Relaxed structures: InTe

In InTe, one Te atom in 16 was replaced by Se or Br. All runs used one cell of 32 atoms, in which the atoms and the lattice relaxed.

InTe (I4/mcm), relaxed in PBEsol (GPAW):
{"group": "I4/mcm", "cell": {"a": 8.275, "c": 7.029}, "sites": [["In", "4a", 0, 0, 0.25], ["In", "4b", 0, 0.5, 0.25], ["Te", "8h", 0.189, 0.311, 0.5]]}

Se substituting for Te in InTe (I4/mcm), 1 in 16, relaxed in PBEsol (GPAW):
{"group": "Imm2", "cell": {"a": 11.662, "b": 14.012, "c": 11.68}, "sites": [["In", "4d", 0, 0.1224, 0.9953], ["In", "4d", 0, 0.1252, 0.4991], ["In", "4d", 0, 0.3745, 0.5005], ["In", "4d", 0, 0.3746, 0.0003], ["In", "8e", 0.2467, 0.1222, 0.7503], ["In", "8e", 0.2495, 0.1257, 0.2498], ["Se", "2a", 0, 0, 0.824], ["Te", "2a", 0, 0, 0.1878], ["Te", "2b", 0, 0.5, 0.1895], ["Te", "2b", 0, 0.5, 0.8111], ["Te", "4c", 0.1892, 0.5, 0.5018], ["Te", "4c", 0.1895, 0, 0.4986], ["Te", "4d", 0, 0.2487, 0.6901], ["Te", "4d", 0, 0.2508, 0.3099], ["Te", "8e", 0.1889, 0.2487, 0.9989]]}

Br substituting for Te in InTe (I4/mcm), 1 in 16, relaxed in PBEsol (GPAW) (doubtful):
{"group": "Imm2", "cell": {"a": 11.638, "b": 14.171, "c": 11.642}, "sites": [["Br", "2a", 0, 0, 0.8272], ["In", "4d", 0, 0.1256, 0.5022], ["In", "4d", 0, 0.1301, 0.0108], ["In", "4d", 0, 0.3748, 0.4995], ["In", "4d", 0, 0.3756, 0.9974], ["In", "8e", 0.2432, 0.3727, 0.2447], ["In", "8e", 0.2476, 0.3764, 0.7484], ["Te", "2a", 0, 0, 0.1941], ["Te", "2b", 0, 0.5, 0.1894], ["Te", "2b", 0, 0.5, 0.8072], ["Te", "4c", 0.1899, 0.5, 0.4976], ["Te", "4c", 0.1902, 0, 0.5002], ["Te", "4d", 0, 0.249, 0.3095], ["Te", "4d", 0, 0.2517, 0.6918], ["Te", "8e", 0.1927, 0.252, 0.9979]]}
